Relaxed structures: Ba2CuO3

The amount of N in Ba2CuO3 was varied, by putting it in place of one O atom (next to 2 Cu) in cells of 30 and 12 atoms. In each cell the atoms and the lattice relaxed.

N substituting for O (next to 2 Cu) in Ba2CuO3 (Immm), 6.67% N, relaxed in r2SCAN (VASP):
{"group": "C2/m", "cell": {"a": 12.107, "b": 13.031, "c": 8.648, "beta": 131.11}, "sites": [["Ba", "4h", 0, 0.3554, 0.5], ["Ba", "8j", 0.1003, 0.1466, 0.8994], ["Ba", "8j", 0.2015, 0.3548, 0.3027], ["Cu", "2c", 0, 0, 0.5], ["Cu", "4i", 0.0982, 0.5, 0.8993], ["Cu", "4i", 0.1907, 0, 0.2856], ["N", "2a", 0, 0, 0], ["O", "4h", 0, 0.1453, 0.5], ["O", "4i", 0.0853, 0.5, 0.3779], ["O", "4i", 0.2193, 0, 0.8261], ["O", "8j", 0.0984, 0.3538, 0.8996], ["O", "8j", 0.2014, 0.1458, 0.3012]]}

N substituting for O (next to 2 Cu) in Ba2CuO3 (Immm), 6.67% N, relaxed in PBEsol (VASP):
{"group": "C2/m", "cell": {"a": 12.016, "b": 12.935, "c": 8.571, "beta": 131.63}, "sites": [["Ba", "4h", 0, 0.3551, 0.5], ["Ba", "8j", 0.1005, 0.1468, 0.8996], ["Ba", "8j", 0.201, 0.3545, 0.3021], ["Cu", "2c", 0, 0, 0.5], ["Cu", "4i", 0.0984, 0.5, 0.8994], ["Cu", "4i", 0.193, 0, 0.2894], ["N", "2a", 0, 0, 0], ["O", "4h", 0, 0.1465, 0.5], ["O", "4i", 0.0921, 0.5, 0.3881], ["O", "4i", 0.2124, 0, 0.816], ["O", "8j", 0.0987, 0.3528, 0.8995], ["O", "8j", 0.2006, 0.1472, 0.3003]]}

N substituting for O (next to 2 Cu) in Ba2CuO3 (Immm), 16.7% N, relaxed in r2SCAN (VASP):
{"group": "C2/m", "cell": {"a": 5.579, "b": 13.174, "c": 5.58, "beta": 93.21}, "sites": [["Ba", "8j", 0.2462, 0.3542, 0.7473], ["Cu", "4i", 0.2434, 0, 0.7558], ["N", "2a", 0, 0, 0], ["O", "2d", 0, 0.5, 0.5], ["O", "8j", 0.247, 0.1454, 0.7517]]}

N substituting for O (next to 2 Cu) in Ba2CuO3 (Immm), 16.7% N, relaxed in PBEsol (VASP):
{"group": "C2/m", "cell": {"a": 5.53, "b": 13.032, "c": 5.531, "beta": 93.16}, "sites": [["Ba", "8j", 0.2456, 0.3539, 0.747], ["Cu", "4i", 0.2429, 0, 0.7562], ["N", "2a", 0, 0, 0], ["O", "2d", 0, 0.5, 0.5], ["O", "8j", 0.2459, 0.1467, 0.7522]]}
